Cubic BaSr3Po4 from first principles

BaSr3Po4 was derived from BaPo (Fm-3m) by replacing 75% of the Ba by Sr in an ordered pattern.

The geometry is from HSE06 (VASP, 520 eV cutoff) under symmetry constraints. Values from r2SCAN (VASP), the machine-learned potential PET-MAD-S 1.6 and PBEsol (VASP) follow a separate relaxation.

Computing times, on virtual CPUs of a shared AMD EPYC server
Method | k-points | One run
HSE06 (VASP) | 2×2×2 | 5.7 min on 6 CPUs
PBEsol (VASP) | 4×4×4 | 2.8 min on 1 CPU
r2SCAN (VASP) | 4×4×4 | 4.1 min on 4 CPUs
HSE12s (VASP) | 2×2×2 | 3 min on 8 CPUs
PET-MAD-S 1.6 | n/a | under 1 s on 1 CPU
One run is the wall time to compute the 8-atom cell from scratch, at fixed geometry with those k-points, plus any analysis of its bands, orbitals and charges, which differs between methods. Semilocal runs correct the energies, forces and stresses of HSE06 (VASP) for a coarse k-mesh, and a single run's time leaves them out.

Spin-orbit coupling splits the 6p bands of Po by 2 eV or more, so the gaps, masses and densities of states of a method without it are rough. The HSE06 k-mesh is coarse, which can put its gap about 0.1 eV off.

The crystal is cubic, Pm-3m (No. 221), with a = 6.933 Å. Its sites are Sr 3d (0, 0, 1/2); Ba 1b (1/2, 1/2, 1/2); Po 3c (0, 1/2, 1/2), 1a (0, 0, 0). Ba has 6 Po at 3.47 Å; Sr has 6 Po at 3.47 Å.

Band gap (eV): HSE06 gives 2.18, r2SCAN gives 1.94, PBEsol gives 1.36
Formation energy (eV/atom): HSE06 gives −1.729, r2SCAN gives −1.790, PET-MAD-S 1.6 gives −1.791, PBEsol gives −1.483
Volume per atom (Å³): HSE06 gives 41.65, r2SCAN gives 42.04, PET-MAD-S 1.6 gives 41.28, PBEsol gives 40.19
Bulk modulus (GPa): HSE06 gives 30, r2SCAN gives 30, PET-MAD-S 1.6 gives 33, PBEsol gives 31
Harmonic-mean electron mass (m_e): r2SCAN gives 0.354, PBEsol gives 0.326
Harmonic-mean hole mass (m_e): r2SCAN gives 0.31, PBEsol gives 0.24

In HSE06 the gap is direct in this ordered cell; the valence edge is mainly Po p; the conduction edge is mainly Sr d and Ba d.

At 0 K, PBEsol finds no imaginary vibration at the zone centre. Its HSE06 energy of mixing from BaPo and SrPo in the Fm-3m structure is +15 meV/atom.